BaCa2Cd (Cmcm)

This crystal was built from BaCa2Sn (Cmcm) by replacing Sn by Cd.

Structure relaxed by r2SCAN in our DFT code. Also run on that structure: r2SCAN-L (VASP). Relaxed separately: the hybrid HSE06 (our DFT code) and PBEsol (our DFT code).

Computing times, on virtual CPUs of a shared AMD EPYC server
Method | k-points | One run
r2SCAN (our DFT code) | 8×8×4 | 1.9 min on 1 CPU
PBEsol (our DFT code) | 8×8×4 | 68 s on 1 CPU
SCAN (VASP) | 8×8×4 | not given
r2SCAN-L (VASP) | 8×8×4 | not given
HSE06 (our DFT code) | 7×7×3 | 47 s on 8 CPUs
One run is the wall time to compute the 8-atom cell from scratch, at fixed geometry with those k-points, plus any analysis of its bands, orbitals and charges, which differs between methods.

HSE06 tends to make a metal's bands too wide and its moments too large, so a GGA is often nearer to measurement. r2SCAN-L is an orbital-free form of r2SCAN, which takes the density's Laplacian in place of the kinetic energy density. The density of states is a broadened average over interpolated bands, and can be 20% or more from the value at the Fermi level itself.

Orthorhombic, Cmcm (No. 63), with a = 5.429 Å, b = 12.572 Å, c = 9.707 Å
Ca 8f (0, 0.6560, 0.056)
Cd 4c (0, 0.2286, 1/4)
Ba 4c (0, 0.0555, 3/4)

Property | r2SCAN | HSE06 | PBEsol | r2SCAN-L
Formation energy (eV/atom) | −0.180 | −0.171 | −0.165 | n/a
Volume per atom (Å³) | 41.41 | 42.58 | 38.85 | n/a
Bulk modulus (GPa) | 18 | 17 | 19 | n/a
Density of states at E_F (states/eV per atom) | 1.09 | 0.96 | 1.17 | 1.20
Shear modulus (GPa) | 7 | 8 | 9 | n/a
Debye temperature from elasticity (K) | 145 | 150 | 153 | n/a
Highest phonon at Γ (cm⁻¹) | n/a | 155 | 161 | n/a

It has no band gap in r2SCAN. It has none in HSE06 either. The machine-learned potential MACE-MPA-0 has no result, as it relaxes the crystal to another structure.

At 0 K, PBEsol finds no imaginary vibration at the zone centre.